Monoclinic Mg6Zn3Cd from first principles

This crystal was modelled from Mg3Zn2 (Immm) by replacing 25% of the Zn by Cd in an ordered pattern.

Structure relaxed by r2SCAN in our DFT code. Relaxed separately: the machine-learned potential PET-MAD-S 1.6.

Computing times, on virtual CPUs of a shared AMD EPYC server
Method | k-points | One run
r2SCAN (our DFT code) | 6×6×5 | 1.8 min on 1 CPU
r2SCAN (VASP) | 6×6×5 | not given
SCAN (VASP) | 6×6×5 | not given
HSEsol (our DFT code) | 6×6×5 | 94 s on 6 CPUs
PET-MAD-S 1.6 | n/a | under 1 s on 1 CPU
One run is the wall time to compute the 10-atom cell from scratch, at fixed geometry with those k-points, plus any analysis of its bands, orbitals and charges, which differs between methods.

A machine-learned potential finds that this structure, once disturbed, distorts and gains at least 17 meV per atom. The density of states is a broadened average over interpolated bands, and can be 20% or more from the value at the Fermi level itself.

data_Mg6Zn3Cd
_symmetry_space_group_name_H-M 'Cm'
_symmetry_Int_Tables_number 8
_cell_length_a 7.157
_cell_length_b 7.928
_cell_length_c 7.172
_cell_angle_alpha 90
_cell_angle_beta 101.25
_cell_angle_gamma 90
loop_
_atom_site_label
_atom_site_fract_x
_atom_site_fract_y
_atom_site_fract_z
Mg1 0.9986 0 0.0057
Mg2 0.4948 0 0.5003
Mg3 0.2551 0.3071 0.2624
Mg4 0.244 0.1928 0.7397
Cd1 0.3933 0 0.1048
Zn1 0.8815 0 0.6207
Zn2 0.1062 0 0.3927
Zn3 0.6273 0 0.8718

Property | r2SCAN | PET-MAD-S 1.6
Formation energy (eV/atom) | −0.042 | −0.065
Volume per atom (Å³) | 19.95 | 19.90
Density of states within 0.4 eV of E_F (states/eV per atom) | 0.30 | n/a

It has no band gap in r2SCAN. It has none in HSEsol either.

At 0 K, r2SCAN finds it unstable, with imaginary vibration at the zone centre (down to 48i cm⁻¹).